ZnAl3C3 (R3m)

The starting structure is that of Al4C3 (R3m), with 1/4 of the Al replaced by Zn in one ordered arrangement.

How was it computed?
The geometry is from PBEsol (420 eV cutoff) under symmetry constraints. Values from the machine-learned potential PET-OMat-S follow a separate relaxation.

Computing times, on virtual CPUs of a shared Intel Xeon (Granite Rapids) server
Method | k-points | One run
PBEsol | 13×13×13 | 95 s on 1 CPU
r2SCAN | 13×13×13 | 3 min on 1 CPU
PET-OMat-S | n/a | under 1 s on 1 CPU
One run is the wall time to compute the 7-atom cell from scratch, at fixed geometry with those k-points, plus any analysis of its bands, orbitals and charges, which differs between methods.

The density of states is a broadened average over interpolated bands, and can be 20% or more from the value at the Fermi level itself. The formation energy's elemental references include diamond-cubic C.

Where are the atoms?
The crystal is trigonal (R3m). Its primitive cell in extended XYZ format, in Å:
7
Lattice="3.3793 0 0 -1.6897 -2.9266 0 0 1.9511 -8.2497" pbc="T T T"
C 1.69 -0.976 -2.867
C 0 0 -5.304
C 0 0 -0.139
Al 1.69 -0.976 -0.894
Al 0 0 -3.137
Al 1.69 -0.976 -5.041
Zn 0 0 -7.294

What does the calculation predict?
Formation energy (eV/atom): PBEsol gives 0.192, PET-OMat-S gives 0.146
Volume per atom (Å³): PBEsol gives 11.66, PET-OMat-S gives 11.87
Bulk modulus (GPa): PET-OMat-S gives 147
Density of states at E_F (states/eV per atom): PBEsol gives 0.46
Highest phonon at Γ (cm⁻¹): PBEsol gives 705, PET-OMat-S gives 701

It has no band gap in PBEsol, and the states at the Fermi level are mainly C p.

What is known of its stability?
At 0 K, PBEsol finds no imaginary vibration at the zone centre. In PBEsol it is unstable against its elements.